Computed properties of Hf5ZrC3N3 (Cm)

Hf5ZrC3N3 was derived from Zr2CN (C2/m; itself made from ZrN by substitution) by replacing 83.3% of the Zr by Hf in an ordered pattern.

The geometry is from LDA (VASP, 520 eV cutoff) under symmetry constraints. Values from the machine-learned potential MACE-MPA-0 follow a separate relaxation.

Computing times, on virtual CPUs of a shared server
Method | k-points | One run
LDA (VASP) | 10×10×5 | 2.7 min on 8 CPUs
MACE-MPA-0 | n/a | under 1 s on 1 CPU
One run is the wall time to compute the 12-atom cell from scratch, at fixed geometry with those k-points, plus any analysis of its bands, orbitals and charges, which differs between methods.

The density of states is a broadened average over interpolated bands, and can be 20% or more from the value at the Fermi level itself. The formation energy's elemental references include diamond-cubic C.

Formation energy (eV/atom): LDA gives −1.499, MACE-MPA-0 gives −1.334
Volume per atom (Å³): LDA gives 11.66, MACE-MPA-0 gives 12.20
Bulk modulus (GPa): MACE-MPA-0 gives 267
Density of states within 0.4 eV of E_F (states/eV per atom): LDA gives 0.27

It has no band gap in LDA, and the states at the Fermi level are mainly Hf d and C p.

At 0 K, MACE-MPA-0 finds no imaginary vibration in a supercell of 24 atoms.

data_Hf5ZrC3N3
_symmetry_space_group_name_H-M 'Cm'
_symmetry_Int_Tables_number 8
_cell_length_a 12.073
_cell_length_b 3.166
_cell_length_c 7.678
_cell_angle_alpha 90
_cell_angle_beta 107.61
_cell_angle_gamma 90
loop_
_atom_site_label
_atom_site_fract_x
_atom_site_fract_y
_atom_site_fract_z
C1 0.0004 0 0.0019
C2 0.1646 0 0.8283
C3 0.8366 0 0.1733
N1 0.6661 0 0.3367
N2 0.3319 0 0.6621
N3 0.5 0 0.4971
Hf1 0.6405 0 0.0293
Hf2 0.3603 0 0.9718
Hf3 0.3091 0 0.36
Hf4 0.0314 0 0.3068
Zr1 0.9683 0 0.6929
Hf5 0.6909 0 0.6397